Trigonal VSTe from first principles

This crystal was modelled from HfSTe (P3m1; itself made from HfS2 by substitution) by replacing Hf by V.

How was it computed?
Structure relaxed by rVV10 in our DFT code. Also run on that structure: the hybrid HSE06 (our DFT code), r2SCAN+rVV10 (our DFT code) and LDA (GPAW).

Computing times, on virtual CPUs of a shared Intel Xeon (Granite Rapids) server
Method | k-points | One run
rVV10 (our DFT code) | 11×11×2 | 1.8 min on 8 CPUs
LDA (GPAW) | 11×11×2 | not given
r2SCAN+rVV10 (our DFT code) | 11×11×2 | 5.7 min on 4 CPUs
HSE06 (our DFT code) | 6×6×1 | 16 min on 4 CPUs
One run is the wall time to compute the 12-atom cell from scratch, at fixed geometry with those k-points, plus any analysis of its bands, orbitals and charges, which differs between methods.

The density of states is a broadened average over interpolated bands, and can be 20% or more from the value at the Fermi level itself. The formation energy's elemental references include the S8 molecule. The spins were started parallel, and another order may lie lower. The geometry comes from the rVV10 functional, which tends to make lattice constants too large, by up to about 3%.

Where are the atoms?
The crystal is trigonal (P3m1). Its primitive cell in extended XYZ format, in Å:
12
Lattice="3.5035 0 0 -1.7517 -3.0341 0 0 0 -25.0796" pbc="T T T"
S 0 0 -13.718
S 0 -2.023 -11.015
S 0 0 -1.942
S 0 -2.023 -4.814
Te 0 0 -20.29
Te 0 -2.023 -23.908
Te 0 -2.023 -16.699
Te 0 0 -7.934
V 1.752 -1.011 -0.732
V 1.752 -1.011 -18.491
V 1.752 -1.011 -12.363
V 1.752 -1.011 -6.031

What does the calculation predict?
Property | Method and value
Formation energy (eV/atom) | rVV10 gives −0.597
Spin moment per atom (μB) | rVV10 gives 0.34, HSE06 gives 0.47, r2SCAN+rVV10 gives 0.43, LDA gives 0.29
Volume per atom (Å³) | rVV10 gives 22.22
Density of states within 0.4 eV of E_F (states/eV per atom) | rVV10 gives 0.78, r2SCAN+rVV10 gives 0.63, LDA gives 0.86

It has no band gap in rVV10, and the states at the Fermi level are mainly V d.